Relaxed structures: Li2HgI4

One point defect at a time was put into Li2HgI4: Li vacancy; I vacancy; Hg vacancy. The perfect cell has 28 atoms. Its lattice was held, and the atoms relaxed.

A neutral Li vacancy in Li2HgI4 (P-42m), 28-atom cell, spin-polarized, relaxed in PBE (VASP):
{"group": "I222", "cell": {"a": 12.598, "b": 13.07, "c": 13.07}, "sites": [["Hg", "8k", 0.2485, 0.4987, 0.2473], ["I", "8k", 0.1082, 0.3851, 0.373], ["I", "8k", 0.1219, 0.1305, 0.6216], ["I", "8k", 0.1263, 0.128, 0.1207], ["I", "8k", 0.1289, 0.3675, 0.8852], ["Li", "2a", 0, 0, 0], ["Li", "2c", 0, 0, 0.5], ["Li", "2d", 0, 0.5, 0], ["Li", "8k", 0.0002, 0.2511, 0.7547]]}

A neutral I vacancy in Li2HgI4 (P-42m), 28-atom cell, spin-polarized, relaxed in PBE (VASP):
27
Lattice="-6.5348 -6.5348 -6.2992 6.5348 6.5348 -6.2992 6.5348 -6.5348 -6.2992" pbc="T T T"
I 1.878 -1.812 -14.307
I 4.844 -4.913 -14.24
I 1.675 -8.275 -14.138
Hg 0.071 -6.481 -12.588
I 4.908 -1.754 -11.109
I 1.687 -4.773 -11.014
Li 3.296 -6.446 -9.488
Li -0.101 -3.29 -9.456
Li 6.56 -3.302 -9.481
Li 9.779 -0.101 -9.456
Li -0.439 -9.325 -9.067
Li 3.745 -0.439 -9.067
I 4.723 -4.657 -8.008
I 1.714 -8.183 -7.942
I 1.621 -1.691 -7.941
I 4.887 1.714 -7.942
I -1.74 -4.86 -7.839
Hg 0.054 -6.463 -6.289
Hg 0.025 0.025 -6.248
I 4.78 -1.627 -4.81
I 1.743 1.743 -4.779
I 1.762 -4.848 -4.715
I -1.677 -1.677 -4.692
I 4.663 4.663 -4.642
Li 0.089 -3.239 -3.188
Li 3.232 0.025 -3.182
Hg -0.122 -0.122 -0.133

A neutral Hg vacancy in Li2HgI4 (P-42m), 28-atom cell, spin-polarized, relaxed in PBE (VASP):
{"group": "I-42m", "cell": {"a": 13.07, "c": 12.598}, "sites": [["Hg", "2b", 0, 0, 0.5], ["Hg", "4c", 0, 0.5, 0], ["I", "8i", 0.0896, 0.0896, 0.1443], ["I", "8i", 0.1366, 0.1366, 0.6101], ["I", "16j", 0.1274, 0.3693, 0.8724], ["Li", "16j", 0.0043, 0.2464, 0.741]]}
